Computed properties of Ca2Cu3Sb (R-3m)

Ca2Cu3Sb was modelled from Ca2Pd3Sb (R-3m) by replacing Pd by Cu.

Our DFT code relaxed the cell in r2SCAN, with our DFT code's soft PAW datasets, plane waves to 500 eV, Gaussian smearing of 0.1 eV. A copy was also relaxed with PBEsol (our DFT code).

Computing times, on virtual CPUs of a shared AMD EPYC server
Method | k-points | One run
r2SCAN (our DFT code) | 8×8×8 | 34 s on 1 CPU
PBEsol (our DFT code) | 8×8×8 | 30 s on 1 CPU
TM (VASP) | 8×8×8 | not given
r2SCAN+D3(BJ) (our DFT code) | 8×8×8 | 28 s on 1 CPU
HSE06 (our DFT code) | 7×7×7 | 42 s on 6 CPUs
HISS+SOC (our DFT code) | 7×7×7 | 2.2 min on 16 CPUs
One run is the wall time to compute the 6-atom cell from scratch, at fixed geometry with those k-points, plus any analysis of its bands, orbitals and charges, which differs between methods.

The plasma energy is the unscreened one, from the bands' slopes on the Fermi surface, which was sampled on a fine grid of its own, and not on the k-mesh. It is not the plasmon's energy, which is shifted by transitions between bands. Among metals that have been measured, Drude fits to optical data mostly come within 10% of such values for simple and noble metals. They are up to about 40% lower for transition metals and their compounds, and lower still for strongly correlated ones. The mean over directions is a root mean square, and can be far from the value in any one direction: here the values in the basal plane and along c differ by a factor of up to 1.7. The resistivity is only the part that phonons cause in a perfect, ordered crystal, by the Boltzmann equation with harmonic phonons and no thermal expansion. In tests, half of 74 compounds measured 1.1 to 2 times r2SCAN's value, or 1.2 to 2.1 times PBEsol's, in part from their defects. A quarter measured more, carbides often several times as much, and a few about a third less than was computed. The mean over directions is the inverse of the mean conductivity, and is near a polycrystal's value.

The crystal is trigonal (R-3m). Its primitive cell in POSCAR format:
Ca2Cu3Sb
1.0
2.6923 1.5544 4.5913
-2.6923 1.5544 4.5913
0 -3.1088 4.5913
Ca Cu Sb
2 3 1
Direct
0.3783 0.3783 0.3783
0.6217 0.6217 0.6217
0 0 0.5
0.5 0 0
0 0.5 0
0 0 0

Method | Formation energy (eV/atom) | Volume per atom (Å³) | Resistivity from phonons at 300 K (mean over directions), in μΩ cm | Drude plasma energy (mean over directions), in eV
r2SCAN | −0.261 | 19.21 | 33.4 | 4.16
PBEsol | −0.255 | 18.67 | 26.8 | 4.18

It has no band gap in r2SCAN. It has none in HSE06 or HISS+SOC either.

At 0 K, r2SCAN finds no imaginary vibration in a supercell of 48 atoms, though the machine-learned potential MACE-MPA-0 finds it unstable, with imaginary vibration in a supercell of 48 atoms (down to 33i cm⁻¹).